Relaxed structures: CuPS3

In CuPS3, a fraction x of the P atoms was replaced by Sb. Every composition used one cell of 10 atoms with 2 of these sites, and the atoms and the lattice relaxed.

CuPS3 (C2/m), unstable to distortion according to a learned potential, relaxed in HSE06 (VASP):
{"group": "C2/m", "cell": {"a": 10.56, "b": 6.596, "c": 7.824, "beta": 125.31}, "sites": [["Cu", "4g", 0, 0.2479, 0], ["P", "4i", 0.1398, 0.5, 0.7085], ["S", "4h", 0, 0.2671, 0.5], ["S", "4i", 0.1473, 0.5, 0.971], ["S", "4i", 0.1568, 0, 0.2553]]}

CuPS3 (C2/m), unstable to distortion according to a learned potential, relaxed in PBEsol (VASP):
{"group": "C2/m", "cell": {"a": 10.391, "b": 6.352, "c": 7.609, "beta": 126.06}, "sites": [["Cu", "4g", 0, 0.2543, 0], ["P", "4i", 0.1465, 0.5, 0.7142], ["S", "4h", 0, 0.2548, 0.5], ["S", "4i", 0.149, 0, 0.2612], ["S", "4i", 0.1613, 0.5, 0.9942]]}

CuPS3 (C2/m), unstable to distortion according to a learned potential, relaxed in r2SCAN (VASP):
{"group": "C2/m", "cell": {"a": 10.531, "b": 6.455, "c": 7.724, "beta": 125.73}, "sites": [["Cu", "4g", 0, 0.2512, 0], ["P", "4i", 0.143, 0.5, 0.7116], ["S", "4h", 0, 0.2603, 0.5], ["S", "4i", 0.1537, 0.5, 0.9823], ["S", "4i", 0.154, 0, 0.2573]]}

CuPS3 (C2/m), unstable to distortion according to a learned potential, relaxed in BEEF-vdW (VASP):
{"group": "C2/m", "cell": {"a": 10.662, "b": 6.646, "c": 7.826, "beta": 125.62}, "sites": [["Cu", "4g", 0, 0.2495, 0], ["P", "4i", 0.1413, 0.5, 0.7107], ["S", "4h", 0, 0.2655, 0.5], ["S", "4i", 0.1512, 0.5, 0.9785], ["S", "4i", 0.1562, 0, 0.2566]]}

CuPS3 (C2/m), unstable to distortion according to a learned potential, relaxed in LDA (SIESTA) (doubtful: it relaxed to a cell whose proportions differ from the given one's by over 8%):
{"group": "C2/m", "cell": {"a": 10.433, "b": 6.162, "c": 7.08, "beta": 128.23}, "sites": [["Cu", "4g", 0, 0.2709, 0], ["P", "4i", 0.1606, 0.5, 0.7268], ["S", "4h", 0, 0.247, 0.5], ["S", "4i", 0.1502, 0, 0.2853], ["S", "4i", 0.1921, 0.5, 0.0462]]}

Cu2SbPS6 (Cm), unstable to distortion according to a learned potential, relaxed in PBEsol (VASP):
{"group": "Cm", "cell": {"a": 10.748, "b": 6.404, "c": 7.926, "beta": 125.58}, "sites": [["Cu", "4b", 0.4964, 0.251, 0.9891], ["P", "2a", 0.1502, 0.5, 0.7227], ["S", "2a", 0.116, 0, 0.2437], ["S", "2a", 0.1634, 0.5, 0.994], ["S", "2a", 0.3429, 0, 0.9693], ["S", "2a", 0.3459, 0.5, 0.7365], ["S", "4b", 0.0211, 0.2434, 0.5409], ["Sb", "2a", 0.3467, 0, 0.2738]]}

Cu2SbPS6 (Cm), unstable to distortion according to a learned potential, relaxed in r2SCAN (VASP):
{"group": "Cm", "cell": {"a": 10.927, "b": 6.512, "c": 8.096, "beta": 125.15}, "sites": [["Cu", "4b", 0.4948, 0.2522, 0.9882], ["P", "2a", 0.1464, 0.5, 0.72], ["S", "2a", 0.1219, 0, 0.2351], ["S", "2a", 0.1563, 0.5, 0.9803], ["S", "2a", 0.3406, 0.5, 0.7416], ["S", "2a", 0.3524, 0, 0.9867], ["S", "4b", 0.02, 0.2492, 0.5401], ["Sb", "2a", 0.3529, 0, 0.2797]]}

Cu2SbPS6 (Cm), unstable to distortion according to a learned potential, relaxed in BEEF-vdW (VASP):
{"group": "Cm", "cell": {"a": 11.147, "b": 6.686, "c": 8.182, "beta": 125.27}, "sites": [["Cu", "4b", 0.4927, 0.2554, 0.9904], ["P", "2a", 0.1453, 0.5, 0.7198], ["S", "2a", 0.1247, 0, 0.2345], ["S", "2a", 0.1592, 0.5, 0.9803], ["S", "2a", 0.3359, 0.5, 0.7382], ["S", "2a", 0.3555, 0, 0.9859], ["S", "4b", 0.0198, 0.2537, 0.5407], ["Sb", "2a", 0.3544, 0, 0.279]]}

Cu2SbPS6 (Cm), unstable to distortion according to a learned potential, relaxed in LDA (SIESTA):
{"group": "Cm", "cell": {"a": 10.71, "b": 6.254, "c": 7.407, "beta": 128.12}, "sites": [["Cu", "4b", 0.0034, 0.2588, 0.9959], ["P", "2a", 0.1613, 0.5, 0.73], ["S", "2a", 0.1126, 0, 0.278], ["S", "2a", 0.1929, 0.5, 0.0418], ["S", "2a", 0.3205, 0, 0.9174], ["S", "2a", 0.3469, 0.5, 0.7158], ["S", "4b", 0.0189, 0.2371, 0.5391], ["Sb", "2a", 0.3213, 0, 0.2472]]}

CuSbS3 (C2/m), unstable to distortion according to a learned potential, relaxed in PBEsol (VASP):
{"group": "C2/m", "cell": {"a": 11.206, "b": 6.458, "c": 8.113, "beta": 126.74}, "sites": [["Cu", "4g", 0, 0.2498, 0], ["S", "4h", 0, 0.229, 0.5], ["S", "4i", 0.1235, 0, 0.255], ["S", "4i", 0.161, 0.5, 0.0349], ["Sb", "4i", 0.1625, 0.5, 0.7384]]}

CuSbS3 (C2/m), unstable to distortion according to a learned potential, relaxed in r2SCAN (VASP):
{"group": "C2/m", "cell": {"a": 11.409, "b": 6.571, "c": 8.352, "beta": 125.77}, "sites": [["Cu", "4g", 0, 0.2493, 0], ["S", "4h", 0, 0.2349, 0.5], ["S", "4i", 0.1301, 0, 0.2436], ["S", "4i", 0.1499, 0.5, 0.0127], ["Sb", "4i", 0.1539, 0.5, 0.7304]]}

CuSbS3 (C2/m), unstable to distortion according to a learned potential, relaxed in BEEF-vdW (VASP):
{"group": "C2/m", "cell": {"a": 11.623, "b": 6.714, "c": 8.505, "beta": 125.57}, "sites": [["Cu", "4g", 0, 0.2488, 0], ["S", "4h", 0, 0.2375, 0.5], ["S", "4i", 0.1326, 0, 0.2407], ["S", "4i", 0.1467, 0.5, 0.008], ["Sb", "4i", 0.1512, 0.5, 0.7283]]}

CuSbS3 (C2/m), unstable to distortion according to a learned potential, relaxed in LDA (SIESTA):
{"group": "C2/m", "cell": {"a": 11.024, "b": 6.396, "c": 7.685, "beta": 129.86}, "sites": [["Cu", "4g", 0, 0.2574, 0], ["S", "4h", 0, 0.2252, 0.5], ["S", "4i", 0.1136, 0, 0.2788], ["S", "4i", 0.1847, 0.5, 0.0844], ["Sb", "4i", 0.1855, 0.5, 0.7608]]}
